Hf6FeAs2 (P-62m)

Hf6FeAs2 was built from Zr6FeAs2 (P-62m) by replacing Zr by Hf.

Structure relaxed by r2SCAN in our DFT code. Relaxed separately: PBEsol (our DFT code), the machine-learned potential PET-OMat-S and mBEEF (VASP).

Computing times, on virtual CPUs of a shared AMD EPYC server
Method | k-points | One run
r2SCAN (our DFT code) | 5×5×9 | 91 s on 1 CPU
r2SCAN (GPAW) | 5×5×9 | not given
PBEsol (our DFT code) | 5×5×9 | 62 s on 1 CPU
mBEEF (VASP) | 5×5×9 | not given
r2SCAN+rVV10 (our DFT code) | 5×5×9 | 50 s on 1 CPU
PET-OMat-S | n/a | under 1 s on 1 CPU
PBEsol+DMFT (w2dynamics) | 10×6×6 | not given
One run is the wall time to compute the 9-atom cell from scratch, at fixed geometry with those k-points, plus any analysis of its bands, orbitals and charges, which differs between methods. DMFT's k-points and times are for primitive cells, which can have fewer atoms, and one run covers its bands and all the iterations of its loop.

The properties listed below are for a state with no moment on Fe. mBEEF is a meta-GGA that was fitted to molecules, solids and adsorption together. The density of states is a broadened average over interpolated bands, and can be 20% or more from the value at the Fermi level itself.

Property | Method and value
Formation energy (eV/atom) | r2SCAN gives −0.626, PBEsol gives −0.678, PET-OMat-S gives −0.611, mBEEF gives −0.644
Volume per atom (Å³) | r2SCAN gives 18.62, PBEsol gives 18.18, PET-OMat-S gives 18.82, mBEEF gives 18.01
Bulk modulus (GPa) | r2SCAN gives 145, PBEsol gives 147, PET-OMat-S gives 132
Density of states within 0.4 eV of E_F (states/eV per atom) | r2SCAN gives 0.75, PBEsol gives 0.79, mBEEF gives 0.75
Shear modulus (GPa) | r2SCAN gives 83, PBEsol gives 82, PET-OMat-S gives 63
Debye temperature from elasticity (K) | r2SCAN gives 319, PBEsol gives 318, PET-OMat-S gives 279

It has no band gap in r2SCAN, and the states at the Fermi level are mainly Hf d and Fe d. Dynamical mean-field theory (PBEsol+DMFT in w2dynamics; U = 6.6 eV and J = 0.82 eV on Fe d; a static U of 2 eV on As p) describes the paramagnet at 600 K. Such results depend on U and J, and some true Mott insulators stay metals. The paramagnet is a Fermi liquid. It has a mass enhancement of 1.1 and no large unscreened d moment.

At 0 K, PBEsol finds no imaginary vibration at the zone centre.

data_Hf6FeAs2
_symmetry_space_group_name_H-M 'P-62m'
_symmetry_Int_Tables_number 189
_cell_length_a 7.45
_cell_length_b 7.45
_cell_length_c 3.487
_cell_angle_alpha 90
_cell_angle_beta 90
_cell_angle_gamma 120
loop_
_atom_site_label
_atom_site_fract_x
_atom_site_fract_y
_atom_site_fract_z
Fe1 0 0 0
As1 0.3333 0.6667 0.5
Hf1 0 0.4083 0
Hf2 0 0.7531 0.5